Relaxed structures: GaAl5N6

One point defect at a time was put into GaAl5N6: N vacancy (site 1 of 6); Al-on-Ga antisite. The perfect cell has 48 atoms. Its lattice was held, and the atoms relaxed.

A neutral N vacancy (site 1 of 6) in GaAl5N6 (P3m1), 48-atom cell, spin-polarized, relaxed in PBEsol (VASP):
{"group": "P3m1", "cell": {"a": 6.22, "c": 15.233}, "sites": [["Al", "1a", 0, 0, 0.8363], ["Al", "1b", "1/3", "2/3", 0.5025], ["Al", "1b", "1/3", "2/3", 0.9996], ["Al", "1c", "2/3", "1/3", 0.1637], ["Al", "1c", "2/3", "1/3", 0.6678], ["Al", "3d", 0.1665, 0.3329, 0.6681], ["Al", "3d", 0.167, 0.3341, 0.164], ["Al", "3d", 0.3329, 0.1664, 0.5021], ["Al", "3d", 0.3342, 0.1671, 0.998], ["Al", "3d", 0.5008, 0.0015, 0.8333], ["Ga", "1a", 0, 0, 0.3337], ["Ga", "3d", 0.5, 0.0001, 0.3335], ["N", "1a", 0, 0, 0.4617], ["N", "1b", "1/3", "2/3", 0.1236], ["N", "1b", "1/3", "2/3", 0.6274], ["N", "1c", "2/3", "1/3", 0.2874], ["N", "1c", "2/3", "1/3", 0.7921], ["N", "3d", 0.0013, 0.5006, 0.9576], ["N", "3d", 0.1663, 0.3325, 0.7934], ["N", "3d", 0.1666, 0.3331, 0.2877], ["N", "3d", 0.3321, 0.166, 0.1225], ["N", "3d", 0.3331, 0.1665, 0.6268], ["N", "3d", 0.5, 0, 0.4618]]}

A neutral Al-on-Ga antisite in GaAl5N6 (P3m1), 48-atom cell, relaxed in PBEsol (VASP):
{"group": "P3m1", "cell": {"a": 6.22, "c": 15.233}, "sites": [["Al", "1a", 0, 0, 0.3336], ["Al", "1a", 0, 0, 0.8333], ["Al", "1b", "1/3", "2/3", 0.502], ["Al", "1b", "1/3", "2/3", 0.9996], ["Al", "1c", "2/3", "1/3", 0.1643], ["Al", "1c", "2/3", "1/3", 0.6672], ["Al", "3d", 0, 0.5, 0.8333], ["Al", "3d", 0.1663, 0.3326, 0.1651], ["Al", "3d", 0.1666, 0.3333, 0.6675], ["Al", "3d", 0.3323, 0.1661, 0.5013], ["Al", "3d", 0.3332, 0.1666, 0.9991], ["Ga", "3d", 0.0003, 0.5001, 0.3335], ["N", "1a", 0, 0, 0.4585], ["N", "1a", 0, 0, 0.9579], ["N", "1b", "1/3", "2/3", 0.1245], ["N", "1b", "1/3", "2/3", 0.6265], ["N", "1c", "2/3", "1/3", 0.288], ["N", "1c", "2/3", "1/3", 0.7919], ["N", "3d", 0.0001, 0.5001, 0.958], ["N", "3d", 0.0002, 0.5001, 0.4618], ["N", "3d", 0.1632, 0.3263, 0.2894], ["N", "3d", 0.1666, 0.3333, 0.7921], ["N", "3d", 0.3329, 0.1664, 0.626], ["N", "3d", 0.3332, 0.1666, 0.1237]]}
